Relaxed structures: Li3AgC2O6

In Li3AgC2O6 at 12 GPa, every Ag atom was replaced by Cu or Tl. Each began in the structure of Li3AgC2O6, and the atoms and the lattice relaxed at 12 GPa within its symmetry.

Li3CuC2O6 (C2/m), at 12 GPa, relaxed in PBE (VASP):
{"group": "C2/m", "cell": {"a": 8.379, "b": 4.951, "c": 5.33, "beta": 114.57}, "sites": [["C", "4i", 0.1429, 0.5, 0.2642], ["Cu", "2a", 0, 0, 0], ["Li", "2c", 0, 0, 0.5], ["Li", "4i", 0.1522, 0.5, 0.7574], ["O", "4i", 0.242, 0, 0.8357], ["O", "8j", 0.0784, 0.2784, 0.3132]]}
